Relaxed structures: Ba3Nb4O12

In Ba3Nb4O12, one Ba atom in 6 was replaced by K, Ca or Sr. All runs used one cell of 38 atoms, in which the atoms and the lattice relaxed.

Ba3Nb4O12 (Im-3m), relaxed in r2SCAN+SOC:
{"group": "Im-3m", "cell": {"a": 8.104}, "sites": [["Ba", "6b", 0, 0, 0.5], ["Nb", "8c", 0.25, 0.25, 0.25], ["O", "24h", 0, 0.2541, 0.2541]]}

Ba3Nb4O12 (Im-3m), relaxed in HSE06:
{"group": "Im-3m", "cell": {"a": 8.064}, "sites": [["Ba", "6b", 0, 0, 0.5], ["Nb", "8c", 0.25, 0.25, 0.25], ["O", "24h", 0, 0.254, 0.254]]}

Ba3Nb4O12 (Im-3m), relaxed in HISS:
{"group": "Im-3m", "cell": {"a": 8.041}, "sites": [["Ba", "6b", 0, 0, 0.5], ["Nb", "8c", 0.25, 0.25, 0.25], ["O", "24h", 0, 0.2542, 0.2542]]}

K substituting for Ba in Ba3Nb4O12 (Im-3m), 1 in 6, relaxed in r2SCAN:
{"group": "P4/mmm", "cell": {"a": 8.073, "c": 8.087}, "sites": [["Ba", "1c", 0.5, 0.5, 0], ["Ba", "2e", 0, 0.5, 0.5], ["Ba", "2f", 0, 0.5, 0], ["K", "1b", 0, 0, 0.5], ["Nb", "8r", 0.2483, 0.2483, 0.2515], ["O", "4j", 0.2539, 0.2539, 0], ["O", "4k", 0.2468, 0.2468, 0.5], ["O", "8s", 0, 0.2554, 0.2525], ["O", "8t", 0.2455, 0.5, 0.2463]]}

K substituting for Ba in Ba3Nb4O12 (Im-3m), 1 in 6, relaxed in PBEsol:
{"group": "P4/mmm", "cell": {"a": 8.036, "c": 8.048}, "sites": [["Ba", "1c", 0.5, 0.5, 0], ["Ba", "2e", 0, 0.5, 0.5], ["Ba", "2f", 0, 0.5, 0], ["K", "1b", 0, 0, 0.5], ["Nb", "8r", 0.2485, 0.2485, 0.2513], ["O", "4j", 0.2541, 0.2541, 0], ["O", "4k", 0.2471, 0.2471, 0.5], ["O", "8s", 0, 0.2558, 0.2522], ["O", "8t", 0.2457, 0.5, 0.2462]]}

K substituting for Ba in Ba3Nb4O12 (Im-3m), 1 in 6, relaxed in r2SCAN+SOC:
{"group": "P4/mmm", "cell": {"a": 8.073, "c": 8.087}, "sites": [["Ba", "1c", 0.5, 0.5, 0], ["Ba", "2e", 0, 0.5, 0.5], ["Ba", "2f", 0, 0.5, 0], ["K", "1b", 0, 0, 0.5], ["Nb", "8r", 0.2483, 0.2483, 0.2515], ["O", "4j", 0.2539, 0.2539, 0], ["O", "4k", 0.2468, 0.2468, 0.5], ["O", "8s", 0, 0.2554, 0.2525], ["O", "8t", 0.2455, 0.5, 0.2463]]}

K substituting for Ba in Ba3Nb4O12 (Im-3m), 1 in 6, relaxed in HSE06:
{"group": "P4/mmm", "cell": {"a": 8.035, "c": 8.048}, "sites": [["Ba", "1c", 0.5, 0.5, 0], ["Ba", "2e", 0, 0.5, 0.5], ["Ba", "2f", 0, 0.5, 0], ["K", "1b", 0, 0, 0.5], ["Nb", "8r", 0.2483, 0.2483, 0.2515], ["O", "4j", 0.2539, 0.2539, 0], ["O", "4k", 0.247, 0.247, 0.5], ["O", "8s", 0, 0.2555, 0.2524], ["O", "8t", 0.2456, 0.5, 0.2464]]}

K substituting for Ba in Ba3Nb4O12 (Im-3m), 1 in 6, relaxed in HISS:
{"group": "P4/mmm", "cell": {"a": 8.009, "c": 8.024}, "sites": [["Ba", "1c", 0.5, 0.5, 0], ["Ba", "2e", 0, 0.5, 0.5], ["Ba", "2f", 0, 0.5, 0], ["K", "1b", 0, 0, 0.5], ["Nb", "8r", 0.2483, 0.2483, 0.2515], ["O", "4j", 0.254, 0.254, 0], ["O", "4k", 0.2468, 0.2468, 0.5], ["O", "8s", 0, 0.2556, 0.2525], ["O", "8t", 0.2455, 0.5, 0.2463]]}

Ca substituting for Ba in Ba3Nb4O12 (Im-3m), 1 in 6, relaxed in r2SCAN:
{"group": "P4/mmm", "cell": {"a": 8.067, "c": 8.091}, "sites": [["Ba", "1c", 0.5, 0.5, 0], ["Ba", "2e", 0, 0.5, 0.5], ["Ba", "2f", 0, 0.5, 0], ["Ca", "1b", 0, 0, 0.5], ["Nb", "8r", 0.2482, 0.2482, 0.2507], ["O", "4j", 0.2549, 0.2549, 0], ["O", "4k", 0.2363, 0.2363, 0.5], ["O", "8s", 0, 0.2502, 0.2535], ["O", "8t", 0.2446, 0.5, 0.2493]]}

Ca substituting for Ba in Ba3Nb4O12 (Im-3m), 1 in 6, relaxed in PBEsol:
{"group": "P4/mmm", "cell": {"a": 8.029, "c": 8.051}, "sites": [["Ba", "1c", 0.5, 0.5, 0], ["Ba", "2e", 0, 0.5, 0.5], ["Ba", "2f", 0, 0.5, 0], ["Ca", "1b", 0, 0, 0.5], ["Nb", "8r", 0.2484, 0.2484, 0.2506], ["O", "4j", 0.2553, 0.2553, 0], ["O", "4k", 0.2364, 0.2364, 0.5], ["O", "8s", 0, 0.2507, 0.2529], ["O", "8t", 0.2448, 0.5, 0.2495]]}

Ca substituting for Ba in Ba3Nb4O12 (Im-3m), 1 in 6, relaxed in r2SCAN+SOC:
{"group": "P4/mmm", "cell": {"a": 8.067, "c": 8.091}, "sites": [["Ba", "1c", 0.5, 0.5, 0], ["Ba", "2e", 0, 0.5, 0.5], ["Ba", "2f", 0, 0.5, 0], ["Ca", "1b", 0, 0, 0.5], ["Nb", "8r", 0.2482, 0.2482, 0.2507], ["O", "4j", 0.2549, 0.2549, 0], ["O", "4k", 0.2362, 0.2362, 0.5], ["O", "8s", 0, 0.2502, 0.2535], ["O", "8t", 0.2446, 0.5, 0.2493]]}

Ca substituting for Ba in Ba3Nb4O12 (Im-3m), 1 in 6, relaxed in HSE06:
{"group": "P4/mmm", "cell": {"a": 8.029, "c": 8.053}, "sites": [["Ba", "1c", 0.5, 0.5, 0], ["Ba", "2e", 0, 0.5, 0.5], ["Ba", "2f", 0, 0.5, 0], ["Ca", "1b", 0, 0, 0.5], ["Nb", "8r", 0.2482, 0.2482, 0.2507], ["O", "4j", 0.2546, 0.2546, 0], ["O", "4k", 0.2371, 0.2371, 0.5], ["O", "8s", 0, 0.2503, 0.2537], ["O", "8t", 0.2447, 0.5, 0.249]]}

Ca substituting for Ba in Ba3Nb4O12 (Im-3m), 1 in 6, relaxed in HISS:
{"group": "P4/mmm", "cell": {"a": 8.006, "c": 8.029}, "sites": [["Ba", "1c", 0.5, 0.5, 0], ["Ba", "2e", 0, 0.5, 0.5], ["Ba", "2f", 0, 0.5, 0], ["Ca", "1b", 0, 0, 0.5], ["Nb", "8r", 0.2482, 0.2482, 0.2507], ["O", "4j", 0.2547, 0.2547, 0], ["O", "4k", 0.2369, 0.2369, 0.5], ["O", "8s", 0, 0.2504, 0.2539], ["O", "8t", 0.2446, 0.5, 0.2489]]}

Sr substituting for Ba in Ba3Nb4O12 (Im-3m), 1 in 6, relaxed in r2SCAN:
{"group": "P4/mmm", "cell": {"a": 8.083, "c": 8.093}, "sites": [["Ba", "1c", 0.5, 0.5, 0], ["Ba", "2e", 0, 0.5, 0.5], ["Ba", "2f", 0, 0.5, 0], ["Nb", "8r", 0.2489, 0.2489, 0.2505], ["O", "4j", 0.254, 0.254, 0], ["O", "4k", 0.2413, 0.2413, 0.5], ["O", "8s", 0, 0.2513, 0.255], ["O", "8t", 0.245, 0.5, 0.2473], ["Sr", "1b", 0, 0, 0.5]]}

Sr substituting for Ba in Ba3Nb4O12 (Im-3m), 1 in 6, relaxed in PBEsol:
{"group": "P4/mmm", "cell": {"a": 8.043, "c": 8.053}, "sites": [["Ba", "1c", 0.5, 0.5, 0], ["Ba", "2e", 0, 0.5, 0.5], ["Ba", "2f", 0, 0.5, 0], ["Nb", "8r", 0.2491, 0.2491, 0.2505], ["O", "4j", 0.2542, 0.2542, 0], ["O", "4k", 0.2415, 0.2415, 0.5], ["O", "8s", 0, 0.2516, 0.2547], ["O", "8t", 0.2451, 0.5, 0.2474], ["Sr", "1b", 0, 0, 0.5]]}

Sr substituting for Ba in Ba3Nb4O12 (Im-3m), 1 in 6, relaxed in r2SCAN+SOC:
{"group": "P4/mmm", "cell": {"a": 8.083, "c": 8.093}, "sites": [["Ba", "1c", 0.5, 0.5, 0], ["Ba", "2e", 0, 0.5, 0.5], ["Ba", "2f", 0, 0.5, 0], ["Nb", "8r", 0.2489, 0.2489, 0.2505], ["O", "4j", 0.254, 0.254, 0], ["O", "4k", 0.2413, 0.2413, 0.5], ["O", "8s", 0, 0.2513, 0.255], ["O", "8t", 0.245, 0.5, 0.2473], ["Sr", "1b", 0, 0, 0.5]]}

Sr substituting for Ba in Ba3Nb4O12 (Im-3m), 1 in 6, relaxed in HSE06:
{"group": "P4/mmm", "cell": {"a": 8.044, "c": 8.055}, "sites": [["Ba", "1c", 0.5, 0.5, 0], ["Ba", "2e", 0, 0.5, 0.5], ["Ba", "2f", 0, 0.5, 0], ["Nb", "8r", 0.249, 0.249, 0.2505], ["O", "4j", 0.2539, 0.2539, 0], ["O", "4k", 0.2416, 0.2416, 0.5], ["O", "8s", 0, 0.2514, 0.2549], ["O", "8t", 0.2451, 0.5, 0.2473], ["Sr", "1b", 0, 0, 0.5]]}

Sr substituting for Ba in Ba3Nb4O12 (Im-3m), 1 in 6, relaxed in HISS:
{"group": "P4/mmm", "cell": {"a": 8.02, "c": 8.031}, "sites": [["Ba", "1c", 0.5, 0.5, 0], ["Ba", "2e", 0, 0.5, 0.5], ["Ba", "2f", 0, 0.5, 0], ["Nb", "8r", 0.2489, 0.2489, 0.2505], ["O", "4j", 0.254, 0.254, 0], ["O", "4k", 0.2414, 0.2414, 0.5], ["O", "8s", 0, 0.2515, 0.2551], ["O", "8t", 0.245, 0.5, 0.2472], ["Sr", "1b", 0, 0, 0.5]]}
